Relaxed structures: ZrSi3C2Ge2

Hydrostatic pressure was applied to ZrSi3C2Ge2. The atoms and the lattice relaxed at each pressure.

ZrSi3C2Ge2 (P3m1), unstable to distortion according to a learned potential, relaxed in PBEsol (VASP):
{"group": "P3m1", "cell": {"a": 3.116, "c": 14.0}, "sites": [["C", "1b", "1/3", "2/3", 0.0401], ["C", "1c", "2/3", "1/3", 0.2198], ["Ge", "1b", "1/3", "2/3", 0.4752], ["Ge", "1c", "2/3", "1/3", 0.8234], ["Si", "1b", "1/3", "2/3", 0.1755], ["Si", "1c", "2/3", "1/3", 0.3548], ["Si", "1c", "2/3", "1/3", 0.9952], ["Zr", "1b", "1/3", "2/3", 0.666]]}

ZrSi3C2Ge2 (P3m1), at 5 GPa, relaxed in PBEsol (VASP):
{"group": "P3m1", "cell": {"a": 3.072, "c": 13.895}, "sites": [["C", "1b", "1/3", "2/3", 0.0397], ["C", "1c", "2/3", "1/3", 0.2197], ["Ge", "1b", "1/3", "2/3", 0.4769], ["Ge", "1c", "2/3", "1/3", 0.8235], ["Si", "1b", "1/3", "2/3", 0.1751], ["Si", "1c", "2/3", "1/3", 0.3545], ["Si", "1c", "2/3", "1/3", 0.9944], ["Zr", "1b", "1/3", "2/3", 0.6662]]}

ZrSi3C2Ge2 (P3m1), at 10 GPa, relaxed in PBEsol (VASP):
{"group": "P3m1", "cell": {"a": 3.032, "c": 13.818}, "sites": [["C", "1b", "1/3", "2/3", 0.0394], ["C", "1c", "2/3", "1/3", 0.2195], ["Ge", "1b", "1/3", "2/3", 0.4788], ["Ge", "1c", "2/3", "1/3", 0.8236], ["Si", "1b", "1/3", "2/3", 0.1744], ["Si", "1c", "2/3", "1/3", 0.3539], ["Si", "1c", "2/3", "1/3", 0.9936], ["Zr", "1b", "1/3", "2/3", 0.6668]]}

ZrSi3C2Ge2 (P3m1), at 15 GPa, relaxed in PBEsol (VASP):
{"group": "P3m1", "cell": {"a": 2.996, "c": 13.753}, "sites": [["C", "1b", "1/3", "2/3", 0.0391], ["C", "1c", "2/3", "1/3", 0.2193], ["Ge", "1b", "1/3", "2/3", 0.4803], ["Ge", "1c", "2/3", "1/3", 0.8238], ["Si", "1b", "1/3", "2/3", 0.1737], ["Si", "1c", "2/3", "1/3", 0.3533], ["Si", "1c", "2/3", "1/3", 0.993], ["Zr", "1b", "1/3", "2/3", 0.6674]]}
